DyMnO3 (P63cm)

The starting structure is Materials Project mp-542479.

VASP relaxed the atoms and the lattice in PBE+U, with PBE PAW potentials (O, Mn_pv, Dy_3), a 520 eV cutoff, Gaussian smearing of 0.05 eV, U = 3.9 eV on Mn d and 4×4×2 k-points along the computed cell's own vectors. r2SCAN was run once at that geometry, with no U, from the same starting spins. The spins are collinear and spin–orbit coupling is left out, so no moment has an orbital part. An atom's moment is the part within a sphere round it, so the atoms' moments needn't add up to the cell's. In a test, such moments on V to Ni lay typically 0.2 to 0.4 μB from measured ordered moments. In a test, a search of spin orders like the one below ended with antiparallel spins for three in four known antiferromagnets, and with parallel ones for seven in eight ferromagnets.

Computing times, on virtual CPUs of a shared server
Method | k-points | Work | Runs | Total CPU time
PBE+U (VASP) | 4×4×2 | 1 cell of 30 atoms, relaxed | 5 | 2.8 h
r2SCAN (VASP) | 4×4×2 | 1 cell of 30 atoms, fixed geometry | 1 | 46 min
A total includes any relaxation, mostly from another method's geometry, and further runs for band edges, spin states, other properties or references, whose cells and meshes can differ.

The 4f electrons of Dy are frozen in the core, as in Dy³⁺, so no computed moment includes theirs. By Hund's rules the free ion has 10 μB, from spin and orbit together, and a crystal's field can lower that. In a metal, r2SCAN tends to overstate moments. The PBE+U formation energy is against the pure elements, each relaxed by the same method but with no U on Mn. It includes the fitted corrections of Wang et al. (2021) that the Materials Project uses: −0.687 eV for each O and −1.668 eV for each Mn. In a test on known compounds, such values lay typically 0.05 eV per atom from measured enthalpies, and over 0.18 in one case of ten. It doesn't show whether the crystal is stable against other compounds.

The crystal is hexagonal, P63cm (No. 185), with a = 6.222 Å, c = 11.540 Å. These and the sites are of the conventional cell, and the computed one has 30 atoms.

Element | Site | Position | Spin moment in PBE+U, without the 4f electrons of Dy (μB) | Spin moment in r2SCAN, without the 4f electrons of Dy (μB)
O | 6c | 0, 0.3074, 0.1723 | −0.03 | 0.00
O | 6c | 0, 0.6412, 0.3435 | −0.02 | 0.01
O | 2a | 0, 0, 0.4837 | −0.02 | 0.03
O | 4b | 1/3, 2/3, 0.0283 | −0.03 | 0.03
Mn | 6c | 0, 0.3335, 0.0078 | 3.92 | 3.78
Dy | 2a | 0, 0, 0.2826 | 0.02 | 0.03
Dy | 4b | 1/3, 2/3, 0.2391 | 0.03 | 0.03

Net spin moment of the 30-atom cell, without the 4f electrons of Dy: PBE+U gives 24.00 μB, r2SCAN gives 24.00 μB
Formation energy: PBE+U gives −3.067 eV/atom
Volume: PBE+U gives 12.90 Å³ per atom

In PBE+U the state given has parallel spins, and no gap or one of under 0.1 eV. Its spins started with sizes of 5 μB on Mn. The crystal was first relaxed from a start with parallel spins, and two other patterns of signs were then tried at that geometry. The first state is the one given. The nearest other had antiparallel spins that cancel, and lay 1 meV per atom of Mn above it. So small a difference leaves the true order open. The relaxation kept the symmetry of the atoms and their starting spins. Any distortions of under 0.02 Å were then averaged out.

The measured lattice constant a is 6.1822 Å (Crystallography Open Database entry 1532983, 2004; one of 2 reports), while PBE+U gives 6.222 Å. The measured lattice constant c is 11.4526 Å (Crystallography Open Database entry 1532983, 2004; one of 2 reports), while PBE+U gives 11.540 Å.